Relaxed structures: Pd4Ag5

Biaxial strain was applied to Pd4Ag5 in the (100) plane. Positive strain is tensile. Indices refer to the conventional cell of the ordered crystal (Immm). On the cubic axes of the simpler crystal in which Ag and Pd aren't told apart, (100) is of the type {110}. The atoms and the rest of the lattice relaxed, so that the only stress is the imposed one.

Pd4Ag5 (Immm), relaxed in r2SCAN:
{"group": "Immm", "cell": {"a": 2.855, "b": 8.536, "c": 11.905}, "sites": [["Ag", "2a", 0, 0, 0], ["Ag", "4g", 0, 0.3308, 0], ["Ag", "4i", 0, 0, 0.3301], ["Pd", "8l", 0, 0.332, 0.3321]]}

Pd4Ag5 (Immm), -3% biaxial strain in the (100) plane, relaxed in r2SCAN:
{"group": "Immm", "cell": {"a": 2.957, "b": 8.28, "c": 11.548}, "sites": [["Ag", "2a", 0, 0, 0], ["Ag", "4g", 0, 0.3316, 0], ["Ag", "4i", 0, 0, 0.3305], ["Pd", "8l", 0, 0.3327, 0.3323]]}

Pd4Ag5 (Immm), -3% biaxial strain in the (100) plane, relaxed in PBEsol:
{"group": "Immm", "cell": {"a": 2.917, "b": 8.186, "c": 11.462}, "sites": [["Ag", "2a", 0, 0, 0], ["Ag", "4g", 0, 0.3314, 0], ["Ag", "4i", 0, 0, 0.3313], ["Pd", "8l", 0, 0.3331, 0.3319]]}

Pd4Ag5 (Immm), -3% biaxial strain in the (100) plane, relaxed in HSE06:
{"group": "Immm", "cell": {"a": 2.988, "b": 8.317, "c": 11.553}, "sites": [["Ag", "2a", 0, 0, 0], ["Ag", "4g", 0, 0.3318, 0], ["Ag", "4i", 0, 0, 0.3292], ["Pd", "8l", 0, 0.3323, 0.3328]]}

Pd4Ag5 (Immm), -1.5% biaxial strain in the (100) plane, relaxed in r2SCAN:
{"group": "Immm", "cell": {"a": 2.9, "b": 8.408, "c": 11.727}, "sites": [["Ag", "2a", 0, 0, 0], ["Ag", "4g", 0, 0.3312, 0], ["Ag", "4i", 0, 0, 0.3304], ["Pd", "8l", 0, 0.3324, 0.3322]]}

Pd4Ag5 (Immm), -1.5% biaxial strain in the (100) plane, relaxed in PBEsol:
{"group": "Immm", "cell": {"a": 2.863, "b": 8.312, "c": 11.64}, "sites": [["Ag", "2a", 0, 0, 0], ["Ag", "4g", 0, 0.331, 0], ["Ag", "4i", 0, 0, 0.3313], ["Pd", "8l", 0, 0.3329, 0.3317]]}

Pd4Ag5 (Immm), -1.5% biaxial strain in the (100) plane, relaxed in HSE06:
{"group": "Immm", "cell": {"a": 2.93, "b": 8.446, "c": 11.732}, "sites": [["Ag", "2a", 0, 0, 0], ["Ag", "4g", 0, 0.3315, 0], ["Ag", "4i", 0, 0, 0.3292], ["Pd", "8l", 0, 0.3319, 0.3327]]}

Pd4Ag5 (Immm), +1.5% biaxial strain in the (100) plane, relaxed in r2SCAN:
{"group": "Immm", "cell": {"a": 2.817, "b": 8.664, "c": 12.084}, "sites": [["Ag", "2a", 0, 0, 0], ["Ag", "4g", 0, 0.3302, 0], ["Ag", "4i", 0, 0, 0.3299], ["Pd", "8l", 0, 0.3317, 0.3319]]}

Pd4Ag5 (Immm), +1.5% biaxial strain in the (100) plane, relaxed in PBEsol:
{"group": "Immm", "cell": {"a": 2.782, "b": 8.566, "c": 11.994}, "sites": [["Ag", "2a", 0, 0, 0], ["Ag", "4g", 0, 0.3298, 0], ["Ag", "4i", 0, 0, 0.3312], ["Pd", "8l", 0, 0.3325, 0.3313]]}

Pd4Ag5 (Immm), +1.5% biaxial strain in the (100) plane, relaxed in HSE06:
{"group": "Immm", "cell": {"a": 2.843, "b": 8.703, "c": 12.089}, "sites": [["Ag", "2a", 0, 0, 0], ["Ag", "4g", 0, 0.3306, 0], ["Ag", "4i", 0, 0, 0.3286], ["Pd", "8l", 0, 0.331, 0.3325]]}

Pd4Ag5 (Immm), +3% biaxial strain in the (100) plane, relaxed in r2SCAN:
{"group": "Immm", "cell": {"a": 2.786, "b": 8.792, "c": 12.262}, "sites": [["Ag", "2a", 0, 0, 0], ["Ag", "4g", 0, 0.3295, 0], ["Ag", "4i", 0, 0, 0.3295], ["Pd", "8l", 0, 0.3313, 0.3317]]}

Pd4Ag5 (Immm), +3% biaxial strain in the (100) plane, relaxed in PBEsol:
{"group": "Immm", "cell": {"a": 2.752, "b": 8.692, "c": 12.171}, "sites": [["Ag", "2a", 0, 0, 0], ["Ag", "4g", 0, 0.329, 0], ["Ag", "4i", 0, 0, 0.3311], ["Pd", "8l", 0, 0.3323, 0.331]]}

Pd4Ag5 (Immm), +3% biaxial strain in the (100) plane, relaxed in HSE06:
{"group": "Immm", "cell": {"a": 2.805, "b": 8.831, "c": 12.268}, "sites": [["Ag", "2a", 0, 0, 0], ["Ag", "4g", 0, 0.3302, 0], ["Ag", "4i", 0, 0, 0.328], ["Pd", "8l", 0, 0.3301, 0.3325]]}

Pd4Ag5 (Immm), +3% biaxial strain in the (100) plane, other dimensions held, relaxed in r2SCAN:
{"group": "Immm", "cell": {"a": 2.855, "b": 8.792, "c": 12.262}, "sites": [["Ag", "2a", 0, 0, 0], ["Ag", "4g", 0, 0.3295, 0], ["Ag", "4i", 0, 0, 0.3289], ["Pd", "8l", 0, 0.3311, 0.3317]]}

Pd4Ag5 (Immm), +3% biaxial strain in the (100) plane, other dimensions held, relaxed in PBEsol:
{"group": "Immm", "cell": {"a": 2.819, "b": 8.692, "c": 12.171}, "sites": [["Ag", "2a", 0, 0, 0], ["Ag", "4g", 0, 0.329, 0], ["Ag", "4i", 0, 0, 0.3306], ["Pd", "8l", 0, 0.3322, 0.331]]}

Pd4Ag5 (Immm), +3% biaxial strain in the (100) plane, other dimensions held, relaxed in HSE06:
{"group": "Immm", "cell": {"a": 2.884, "b": 8.831, "c": 12.268}, "sites": [["Ag", "2a", 0, 0, 0], ["Ag", "4g", 0, 0.33, 0], ["Ag", "4i", 0, 0, 0.3274], ["Pd", "8l", 0, 0.3302, 0.3325]]}
